Relaxed structures: Na2MoO4

Biaxial strain was applied to Na2MoO4 in the (001) plane. Positive strain is tensile. The atoms and the rest of the lattice relaxed, so that the only stress is the imposed one.

Na2MoO4 (Fd-3m), relaxed in r2SCAN (our DFT code):
{"group": "Fd-3m", "origin": 2, "cell": {"a": 9.067}, "sites": [["Mo", "8a", 0.125, 0.125, 0.125], ["Na", "16d", 0, 0, 0.5], ["O", "32e", 0.0121, 0.0121, 0.2379]]}

Na2MoO4 (Fd-3m), relaxed in BLYP (SIESTA):
{"group": "Fd-3m", "origin": 2, "cell": {"a": 9.303}, "sites": [["Mo", "8b", 0.125, 0.125, 0.625], ["Na", "16c", 0, 0, 0], ["O", "32e", 0.0128, 0.0128, 0.7372]]}

Na2MoO4 (Fd-3m), -1% biaxial strain in the (001) plane, relaxed in r2SCAN (our DFT code):
{"group": "I4_1/amd", "origin": 2, "cell": {"a": 6.347, "c": 9.124}, "sites": [["Mo", "4a", 0, 0.25, 0.875], ["Na", "8d", 0, 0, 0.5], ["O", "16h", 0, 0.0229, 0.7621]]}

Na2MoO4 (Fd-3m), -1% biaxial strain in the (001) plane, relaxed in PBEsol (our DFT code):
{"group": "I4_1/amd", "origin": 2, "cell": {"a": 6.361, "c": 9.145}, "sites": [["Mo", "4a", 0, 0.25, 0.875], ["Na", "8d", 0, 0, 0.5], ["O", "16h", 0, 0.0232, 0.7623]]}

Na2MoO4 (Fd-3m), -1% biaxial strain in the (001) plane, relaxed in BLYP (SIESTA):
{"group": "I4_1/amd", "origin": 2, "cell": {"a": 6.513, "c": 9.372}, "sites": [["Mo", "4a", 0, 0.25, 0.875], ["Na", "8d", 0, 0, 0.5], ["O", "16h", 0, 0.0242, 0.763]]}

Na2MoO4 (Fd-3m), +1% biaxial strain in the (001) plane, relaxed in r2SCAN (our DFT code):
{"group": "I4_1/amd", "origin": 2, "cell": {"a": 6.476, "c": 9.015}, "sites": [["Mo", "4a", 0, 0.25, 0.875], ["Na", "8d", 0, 0, 0.5], ["O", "16h", 0, 0.0255, 0.7621]]}

Na2MoO4 (Fd-3m), +1% biaxial strain in the (001) plane, relaxed in PBEsol (our DFT code):
{"group": "I4_1/amd", "origin": 2, "cell": {"a": 6.489, "c": 9.032}, "sites": [["Mo", "4a", 0, 0.25, 0.875], ["Na", "8d", 0, 0, 0.5], ["O", "16h", 0, 0.0259, 0.7622]]}

Na2MoO4 (Fd-3m), +1% biaxial strain in the (001) plane, relaxed in BLYP (SIESTA):
{"group": "I4_1/amd", "origin": 2, "cell": {"a": 6.644, "c": 9.243}, "sites": [["Mo", "4a", 0, 0.25, 0.875], ["Na", "8d", 0, 0, 0.5], ["O", "16h", 0, 0.027, 0.7626]]}

Na2MoO4 (Fd-3m), +2% biaxial strain in the (001) plane, relaxed in r2SCAN (our DFT code):
{"group": "I4_1/amd", "origin": 2, "cell": {"a": 6.54, "c": 8.967}, "sites": [["Mo", "4a", 0, 0.25, 0.875], ["Na", "8d", 0, 0, 0.5], ["O", "16h", 0, 0.027, 0.762]]}

Na2MoO4 (Fd-3m), +2% biaxial strain in the (001) plane, relaxed in PBEsol (our DFT code):
{"group": "I4_1/amd", "origin": 2, "cell": {"a": 6.554, "c": 8.981}, "sites": [["Mo", "4a", 0, 0.25, 0.875], ["Na", "8d", 0, 0, 0.5], ["O", "16h", 0, 0.0274, 0.7621]]}

Na2MoO4 (Fd-3m), +2% biaxial strain in the (001) plane, relaxed in BLYP (SIESTA):
{"group": "I4_1/amd", "origin": 2, "cell": {"a": 6.71, "c": 9.184}, "sites": [["Mo", "4a", 0, 0.25, 0.875], ["Na", "8d", 0, 0, 0.5], ["O", "16h", 0, 0.0285, 0.7623]]}

Na2MoO4 (Fd-3m), +2% biaxial strain in the (001) plane, other dimensions held, relaxed in r2SCAN (our DFT code):
{"group": "I4_1/amd", "origin": 2, "cell": {"a": 6.54, "c": 9.067}, "sites": [["Mo", "4a", 0, 0.25, 0.875], ["Na", "8d", 0, 0, 0.5], ["O", "16h", 0, 0.0274, 0.7626]]}

Na2MoO4 (Fd-3m), +2% biaxial strain in the (001) plane, other dimensions held, relaxed in PBEsol (our DFT code):
{"group": "I4_1/amd", "origin": 2, "cell": {"a": 6.554, "c": 9.086}, "sites": [["Mo", "4a", 0, 0.25, 0.875], ["Na", "8d", 0, 0, 0.5], ["O", "16h", 0, 0.0278, 0.7627]]}

Na2MoO4 (Fd-3m), +2% biaxial strain in the (001) plane, other dimensions held, relaxed in BLYP (SIESTA):
{"group": "I4_1/amd", "origin": 2, "cell": {"a": 6.71, "c": 9.303}, "sites": [["Mo", "4a", 0, 0.25, 0.875], ["Na", "8d", 0, 0, 0.5], ["O", "16h", 0, 0.0289, 0.7631]]}
